Relaxed structures: VNi5

In VNi5, a fraction x of the V atoms was replaced by Mo. Every composition used one cell of 12 atoms with 2 of these sites, and the atoms and the lattice relaxed.

VNi5 (P-1), relaxed in r2SCAN:
{"group": "P-1", "cell": {"a": 3.455, "b": 4.307, "c": 4.98, "alpha": 107.38, "beta": 90.01, "gamma": 113.64}, "sites": [["Ni", "1b", 0, 0, 0.5], ["Ni", "2i", 0.3353, 0.6707, 0.1698], ["Ni", "2i", 0.3358, 0.6712, 0.6697], ["V", "1a", 0, 0, 0]]}

VNi5 (P-1), relaxed in PBEsol:
{"group": "P-1", "cell": {"a": 3.452, "b": 4.292, "c": 4.961, "alpha": 107.27, "beta": 90.01, "gamma": 113.71}, "sites": [["Ni", "1b", 0, 0, 0.5], ["Ni", "2i", 0.3352, 0.6704, 0.1697], ["Ni", "2i", 0.3358, 0.6714, 0.6699], ["V", "1a", 0, 0, 0]]}

VNi5 (P-1), relaxed in HSE06:
{"group": "P-1", "cell": {"a": 3.424, "b": 4.312, "c": 4.991, "alpha": 72.62, "beta": 89.99, "gamma": 66.61}, "sites": [["Ni", "1b", 0, 0, 0.5], ["Ni", "2i", 0.336, 0.3281, 0.1688], ["Ni", "2i", 0.3376, 0.3251, 0.6724], ["V", "1a", 0, 0, 0]]}

VNi5 (P-1), relaxed in HISS:
{"group": "P-1", "cell": {"a": 3.38, "b": 4.303, "c": 4.987, "alpha": 107.53, "beta": 90.04, "gamma": 113.12}, "sites": [["Ni", "1b", 0, 0, 0.5], ["Ni", "2i", 0.3365, 0.673, 0.1684], ["Ni", "2i", 0.3376, 0.6755, 0.673], ["V", "1a", 0, 0, 0]]}

VMoNi10 (P-1), relaxed in PBEsol:
{"group": "P-1", "cell": {"a": 4.329, "b": 5.543, "c": 6.09, "alpha": 111.58, "beta": 90.92, "gamma": 104.97}, "sites": [["Mo", "1a", 0, 0, 0], ["Ni", "2i", 0.0813, 0.7498, 0.5804], ["Ni", "2i", 0.1725, 0.5017, 0.1685], ["Ni", "2i", 0.2495, 0.2496, 0.7485], ["Ni", "2i", 0.3332, 0.0054, 0.3365], ["Ni", "2i", 0.4162, 0.7444, 0.9154], ["V", "1h", 0.5, 0.5, 0.5]]}

VMoNi10 (P-1), relaxed in HSE06:
{"group": "P-1", "cell": {"a": 4.349, "b": 5.559, "c": 6.095, "alpha": 111.87, "beta": 91.36, "gamma": 105.24}, "sites": [["Mo", "1a", 0, 0, 0], ["Ni", "2i", 0.0798, 0.7491, 0.5807], ["Ni", "2i", 0.1762, 0.5003, 0.1693], ["Ni", "2i", 0.2476, 0.2484, 0.7497], ["Ni", "2i", 0.3317, 0.0092, 0.3372], ["Ni", "2i", 0.416, 0.7447, 0.9147], ["V", "1h", 0.5, 0.5, 0.5]]}

VMoNi10 (P-1), relaxed in HISS:
{"group": "P-1", "cell": {"a": 4.334, "b": 5.542, "c": 6.067, "alpha": 112.11, "beta": 91.57, "gamma": 105.36}, "sites": [["Mo", "1a", 0, 0, 0], ["Ni", "2i", 0.078, 0.7486, 0.5805], ["Ni", "2i", 0.178, 0.5011, 0.1701], ["Ni", "2i", 0.246, 0.2473, 0.7509], ["Ni", "2i", 0.3328, 0.0107, 0.3378], ["Ni", "2i", 0.4151, 0.7443, 0.914], ["V", "1h", 0.5, 0.5, 0.5]]}

MoNi5 (P-1), relaxed in r2SCAN:
{"group": "P-1", "cell": {"a": 3.522, "b": 4.382, "c": 5.039, "alpha": 107.83, "beta": 90.01, "gamma": 113.68}, "sites": [["Mo", "1a", 0, 0, 0], ["Ni", "1b", 0, 0, 0.5], ["Ni", "2i", 0.3348, 0.6695, 0.1699], ["Ni", "2i", 0.3357, 0.6717, 0.6648]]}

MoNi5 (P-1), relaxed in PBEsol:
{"group": "P-1", "cell": {"a": 3.513, "b": 4.367, "c": 5.023, "alpha": 107.74, "beta": 90.01, "gamma": 113.7}, "sites": [["Mo", "1a", 0, 0, 0], ["Ni", "1b", 0, 0, 0.5], ["Ni", "2i", 0.3347, 0.6694, 0.1697], ["Ni", "2i", 0.3357, 0.6717, 0.6651]]}

MoNi5 (P-1), relaxed in HSE06:
{"group": "P-1", "cell": {"a": 3.493, "b": 4.394, "c": 5.034, "alpha": 108.05, "beta": 90.01, "gamma": 113.42}, "sites": [["Mo", "1a", 0, 0, 0], ["Ni", "1b", 0, 0, 0.5], ["Ni", "2i", 0.3343, 0.6686, 0.168], ["Ni", "2i", 0.3393, 0.6783, 0.6668]]}
